Relaxed structures: PbTi3O8

One point defect at a time was put into PbTi3O8: O vacancy (next to 1 O, 1 Pb and 2 Ti); O vacancy (next to 1 Pb and 2 Ti); Ti vacancy (site 1 of 2). The perfect cell has 24 atoms. Its lattice was held, and the atoms relaxed.

A neutral O vacancy (next to 1 O, 1 Pb and 2 Ti) in PbTi3O8 (Cmmm), 24-atom cell, relaxed in PBEsol (VASP):
{"group": "Imm2", "cell": {"a": 6.625, "b": 12.282, "c": 6.63}, "sites": [["O", "2a", 0, 0, 0.1667], ["O", "2a", 0, 0, 0.8086], ["O", "2b", 0, 0.5, 0.121], ["O", "4d", 0, 0.2416, 0.1989], ["O", "4d", 0, 0.2517, 0.8051], ["O", "8e", 0.2041, 0.3634, 0.4906], ["O", "8e", 0.2067, 0.136, 0.492], ["Pb", "2a", 0, 0, 0.4861], ["Pb", "2b", 0, 0.5, 0.6267], ["Ti", "4d", 0, 0.1248, 0.98], ["Ti", "4d", 0, 0.2564, 0.503], ["Ti", "4d", 0, 0.3576, 0.0328]]}

A neutral O vacancy (next to 1 Pb and 2 Ti) in PbTi3O8 (Cmmm), 24-atom cell, relaxed in PBEsol (VASP):
23
Lattice="0 6.625 0 6.6301 0 0 -3.315 -3.3125 -6.1411" pbc="T T T"
O -1.206 0.094 -6.066
O 1.206 0.094 -6.066
Ti 0 0.194 -4.561
O 0 -1.843 -4.536
O 3.315 1.343 -4.494
O 0 2.057 -4.461
Ti 3.315 3.199 -4.387
O 3.315 -1.386 -4.346
Ti 3.315 0.066 -3.209
Ti 0 3.568 -3.246
O 1.95 3.294 -3.057
O 4.68 3.294 -3.057
O -1.27 0.086 -2.973
O 1.27 0.086 -2.973
O 3.315 1.451 -1.679
O 3.315 5.258 -1.709
Ti 0 -0.31 -1.59
O 0 4.552 -1.65
Ti 3.315 3.378 -1.373
Pb 0 2.5 -0.306
Pb 3.315 0.025 -0.11
O 1.171 0.084 -0.007
O 5.459 0.084 -0.007

A neutral Ti vacancy (site 1 of 2) in PbTi3O8 (Cmmm), 24-atom cell, spin-polarized, relaxed in PBEsol (VASP):
23
Lattice="0 6.625 0 6.6301 0 0 -3.315 -3.3125 -6.1411" pbc="T T T"
Pb 3.315 0 -6.074
Pb 0 3.312 -6.104
O -2.048 3.312 -5.951
O 2.048 3.312 -5.951
Ti 3.315 3.312 -4.663
Ti 0 0 -4.608
O 0 -1.913 -4.404
O 3.315 -1.372 -4.406
O 3.315 1.372 -4.406
O 0 1.913 -4.404
O -1.458 0 -3.401
O 1.458 0 -3.401
Ti 0 3.312 -3.074
Ti 3.315 0 -2.972
O 2.009 3.312 -3.031
O 4.621 3.312 -3.031
O 3.315 1.353 -1.661
O 0 2.074 -1.655
O 0 4.551 -1.655
O 3.315 5.272 -1.661
Ti 3.315 3.312 -1.635
O 2.126 3.312 -0.045
O 4.504 3.312 -0.045
